Relaxed structures: In2Ga3Al3As8

The amount of C in In2Ga3Al3As8 was varied, by putting it in place of one As atom (site 5 of 8) in cells of 48 and 16 atoms. In each cell the atoms and the lattice relaxed.

In2Ga3Al3As8 (R3m), relaxed in PBEsol (VASP):
{"group": "R3m", "cell": {"a": 4.083, "c": 80.176}, "sites": [["Al", "3a", 0, 0, 0.0005], ["Al", "3a", 0, 0, 0.1219], ["Al", "3a", 0, 0, 0.2529], ["As", "3a", 0, 0, 0.0313], ["As", "3a", 0, 0, 0.1524], ["As", "3a", 0, 0, 0.2836], ["As", "3a", 0, 0, 0.405], ["As", "3a", 0, 0, 0.531], ["As", "3a", 0, 0, 0.6575], ["As", "3a", 0, 0, 0.7789], ["As", "3a", 0, 0, 0.9099], ["Ga", "3a", 0, 0, 0.3744], ["Ga", "3a", 0, 0, 0.6268], ["Ga", "3a", 0, 0, 0.7482], ["In", "3a", 0, 0, 0.4985], ["In", "3a", 0, 0, 0.8771]]}

C substituting for As (site 5 of 8) in In2Ga3Al3As8 (R3m), 4.17% C, relaxed in r2SCAN (VASP):
48
Lattice="-0.0021 -7.0208 -0.0032 -6.077 3.5086 0.0064 2.0465 -1.1815 -26.5314" pbc="T T T"
Al 0.018 -4.694 -26.518
Al -2.005 -1.181 -26.515
Al 2.045 -1.181 -26.518
As 0.016 -4.692 -24.053
As -2.008 -1.18 -24.05
As -4.032 2.328 -24.047
Ga 0.02 -2.351 -23.251
Ga -4.033 -2.354 -23.248
Ga -2.006 1.158 -23.238
As -4.033 -2.352 -20.794
As 0.018 -2.352 -20.797
As -2.007 1.159 -20.78
Ga -2.007 -3.517 -19.988
Ga -4.037 -0.016 -19.985
Ga 0.027 -0.015 -19.99
As -2.006 -3.506 -17.529
As -4.046 -0.022 -17.526
As 0.035 -0.02 -17.53
Al -0.001 -4.707 -16.736
Al -2.004 -1.158 -16.733
Al -4.007 2.313 -16.732
As -0.08 -4.74 -14.297
As -2.014 -1.073 -14.294
As -3.953 2.282 -14.294
In -4.035 -2.351 -13.332
In 0.016 -2.351 -13.335
In -2.011 1.161 -12.908
As -4.048 -2.342 -10.744
As 0.002 -2.344 -10.747
C -2.022 1.167 -10.727
In -2.019 -3.811 -9.949
In -3.789 0.141 -9.945
In -0.246 0.142 -9.949
As -2.029 -3.522 -7.283
As -4.043 0.007 -7.28
As -0.013 0.008 -7.282
Al -0.001 -4.679 -6.51
Al -2.027 -1.172 -6.507
Al -4.053 2.34 -6.504
As 0.002 -4.675 -4.038
As -2.03 -1.176 -4.035
As -4.06 2.344 -4.031
Ga -4.055 -2.341 -3.229
Ga -0.002 -2.339 -3.233
Ga -2.027 1.17 -3.244
As -4.055 -2.34 -0.761
As -0.003 -2.339 -0.764
As -2.028 1.171 -0.772

C substituting for As (site 5 of 8) in In2Ga3Al3As8 (R3m), 4.17% C, relaxed in PBEsol (VASP):
48
Lattice="-0.0012 -7.0123 -0.0014 -6.071 3.5051 0.0028 2.0328 -1.1736 -26.4814" pbc="T T T"
Al 0.008 -4.683 -26.468
Al -2.013 -1.172 -26.467
Al 2.032 -1.173 -26.468
As 0.006 -4.682 -24.002
As -2.015 -1.171 -24
As -4.038 2.331 -23.999
Ga -4.039 -2.343 -23.206
Ga 0.009 -2.343 -23.207
Ga -2.015 1.163 -23.192
As -4.04 -2.343 -20.756
As 0.008 -2.342 -20.757
As -2.016 1.164 -20.737
Ga -2.015 -3.505 -19.952
Ga -4.045 -0.01 -19.95
Ga 0.015 -0.009 -19.953
As -2.015 -3.493 -17.496
As -4.055 -0.016 -17.494
As 0.025 -0.015 -17.497
Al -0.015 -4.695 -16.697
Al -2.014 -1.147 -16.696
Al -4.014 2.317 -16.696
As -0.093 -4.734 -14.255
As -2.019 -1.06 -14.254
As -3.947 2.279 -14.255
In -4.041 -2.342 -13.303
In 0.007 -2.342 -13.304
In -2.018 1.165 -12.868
As -4.047 -2.337 -10.718
As -0.001 -2.339 -10.72
C -2.023 1.168 -10.703
In -2.022 -3.807 -9.939
In -3.787 0.147 -9.938
In -0.255 0.147 -9.94
As -2.026 -3.517 -7.285
As -4.04 0.006 -7.284
As -0.011 0.007 -7.285
Al -0.001 -4.674 -6.507
Al -2.025 -1.169 -6.505
Al -4.049 2.338 -6.503
As 0.005 -4.671 -4.033
As -2.025 -1.177 -4.031
As -4.054 2.341 -4.029
Ga -4.048 -2.338 -3.23
Ga 0 -2.338 -3.232
Ga -2.023 1.168 -3.25
As -4.049 -2.337 -0.766
As -0.002 -2.338 -0.768
As -2.023 1.168 -0.781

C substituting for As (site 5 of 8) in In2Ga3Al3As8 (R3m), 12.5% C, relaxed in r2SCAN (VASP):
16
Lattice="-3.9839 0 0 1.9919 -3.4501 0 1.9919 1.15 26.3716" pbc="T T T"
As 0 0 2.448
Ga -1.992 -1.15 3.28
As -1.992 -1.15 5.734
Ga 0 -2.3 6.564
As 0 -2.3 9.021
Al 0 0 9.852
As 0 0 12.291
In 1.992 -1.15 13.569
C 1.992 -1.15 15.735
In 0 -2.3 16.273
As 0 -2.3 18.982
Al 0 0 19.771
As 0 0 22.252
Ga 1.992 -1.15 23.078
As 1.992 -1.15 25.545
Al 0 -2.3 26.357

C substituting for As (site 5 of 8) in In2Ga3Al3As8 (R3m), 12.5% C, relaxed in PBEsol (VASP):
16
Lattice="-3.9749 0 0 1.9874 -3.4424 0 1.9874 1.1475 26.3758" pbc="T T T"
As 0 0 2.452
Ga -1.987 -1.147 3.287
As -1.987 -1.147 5.736
Ga 0 -2.295 6.568
As 0 -2.295 9.021
Al 0 0 9.866
As 0 0 12.309
In 1.987 -1.147 13.596
C 1.987 -1.147 15.75
In 0 -2.295 16.257
As 0 -2.295 18.959
Al 0 0 19.765
As 0 0 22.246
Ga 1.987 -1.147 23.075
As 1.987 -1.147 25.537
Al 0 -2.295 26.363
